Computed properties of RbNa2SbSeS3 (Cm)

This crystal was modelled from CsNa2SbSe4 (I-42m) by replacing 75% of the Se by S in an ordered pattern, then replacing Cs by Rb.

Method
Our DFT code relaxed the cell in r2SCAN, with our DFT code's soft PAW datasets, plane waves to 500 eV, Gaussian smearing of 0.02 eV. That geometry also served for G0W0@r2SCAN (VASP). A copy was also relaxed with PBEsol (our DFT code).

Computing times, on virtual CPUs of a shared Intel Xeon server
Method | k-points | One run
r2SCAN (our DFT code) | 5×5×5 | 3.4 min on 1 CPU
PBEsol (our DFT code) | 5×5×5 | 1.8 min on 1 CPU
r2SCAN+SOC (our DFT code) | 5×5×5 | 2.1 min on 4 CPUs
HSE06 (our DFT code) | 3×3×3 | 2.4 min on 1 CPU
DD-PBE0 (VASP) | 3×3×3 | not given
G0W0@r2SCAN (VASP) | 2×2×2 | not given
evGW@r2SCAN (VASP) | 2×2×2 | not given
G0W0+BSE (VASP) | 5×5×5 | not given
One run is the wall time to compute the 8-atom cell from scratch, at fixed geometry with those k-points, plus any analysis of its bands, orbitals and charges, which differs between methods. One run of DD-PBE0 (VASP) leaves out the run for its permittivity. The time of a method with +BSE in its name includes its semilocal bands and screening, but not the run whose gap it borrows.

The G0W0@r2SCAN gap is rough, as its basis and k-mesh aren't fully converged. Spin-orbit coupling is left out of the properties listed below, though the crystal holds Sb. The formation energy's elemental references include the S8 molecule.

Properties
Band gap (eV): r2SCAN gives 2.44, G0W0@r2SCAN gives 4.04, PBEsol gives 1.91
Formation energy (eV/atom): r2SCAN gives −1.005, PBEsol gives −0.815
Volume per atom (Å³): r2SCAN gives 29.04, PBEsol gives 27.83
Mean static permittivity: r2SCAN gives 7.6, PBEsol gives 9.3

In r2SCAN the gap is direct; the valence edge is mainly S p and Se p; the conduction edge is mainly S p and Sb s. evGW@r2SCAN tends to overestimate gaps. The self-consistent evGW@r2SCAN in the program VASP gives a band gap of 4.69 eV. The machine-learned potential PET-OMAD-S+D3(BJ) disagrees on the volume per atom, giving 24.83 Å³. Excitons were added by the Bethe-Salpeter equation (G0W0+BSE, in VASP), on r2SCAN bands moved rigidly to the gap of G0W0@r2SCAN. In tests, such excitons' binding energies lay 10 to 90% above those of published calculations. The ions are held still. In a polar crystal their screening weakens the real binding, at times severalfold if it is well under 1 eV. The equation's k-mesh and limited bands can put its refractive index 5% off, or 10% near the absorption edge. Too narrow a borrowed gap puts the excitons too low by as much, and an index too high. In G0W0+BSE, the lowest direct exciton's binding energy is 1.07 eV, the lowest bright exciton's energy is 3.46 eV and the mean refractive index at 589 nm is 2.07. The binding energy counts from the smallest direct gap, and that exciton is dark or weak.

Stability
At 0 K, r2SCAN finds no imaginary vibration at the zone centre.

Structure
The crystal is monoclinic (Cm). Its primitive cell in POSCAR format:
RbNa2SbSeS3
1.0
-3.7596 3.7596 4.2727
3.7976 -3.7976 4.3339
3.5534 3.5915 -4.3033
Na S Se Sb Rb
2 3 1 1 1
Direct
0.7946 0.2933 0.5183
0.2763 0.775 0.4817
0.5254 0.5183 0.3786
0.1467 0.1397 0.6214
0.8295 0.4536 0
0.444 0.8323 0
0.494 0.4857 0
0.9894 0.0021 0